HfTa2Nb2N5 (I4mm)

The starting structure is that of NbN (Fm-3m), with 1/5 of the Nb replaced by Hf and 2/5 of the Nb replaced by Ta in one ordered arrangement.

Structure relaxed by PBEsol in the program VASP. Relaxed separately: the machine-learned potential SevenNet-0 and PBE (our DFT code).

Computing times, on virtual CPUs of a shared Intel Xeon (Granite Rapids) server
Method | k-points | One run
PBEsol (VASP) | 10×10×10 | not given
PBE (our DFT code) | 10×10×10 | 59 s on 1 CPU
r2SCAN (our DFT code) | 10×10×10 | 3 min on 1 CPU
SevenNet-0 | n/a | under 1 s on 1 CPU
One run is the wall time to compute the 10-atom cell from scratch, at fixed geometry with those k-points, plus any analysis of its bands, orbitals and charges, which differs between methods.

A machine-learned potential finds that this structure, once disturbed, distorts and gains at least 5 meV per atom. The density of states is a broadened average over interpolated bands, and can be 20% or more from the value at the Fermi level itself.

Property | Method and value
Formation energy (eV/atom) | PBEsol gives −1.340, SevenNet-0 gives −1.210, PBE gives −1.082
Volume per atom (Å³) | PBEsol gives 10.70, SevenNet-0 gives 11.14, PBE gives 11.04
Bulk modulus (GPa) | SevenNet-0 gives 317
Density of states at E_F (states/eV per atom) | PBEsol gives 0.36, PBE gives 0.36
Highest phonon at Γ (cm⁻¹) | SevenNet-0 gives 675

It has no band gap in PBEsol, and the states at the Fermi level are mainly Nb d and Ta d.

At 0 K, PBEsol in our DFT code finds no imaginary vibration at the zone centre.

The crystal is tetragonal (I4mm). Its primitive cell in extended XYZ format, in Å:
10
Lattice="-3.097 0 0 0 -3.097 0 -1.5485 1.5485 11.1593" pbc="T T T"
N -3.097 0 0.035
N -3.097 0 8.976
N -1.548 -1.548 6.58
N -3.097 0 4.605
N -1.548 -1.548 2.129
Nb -1.548 -1.548 8.822
Nb -1.548 -1.548 4.327
Hf -3.097 0 11.117
Ta -3.097 0 6.826
Ta -3.097 0 2.38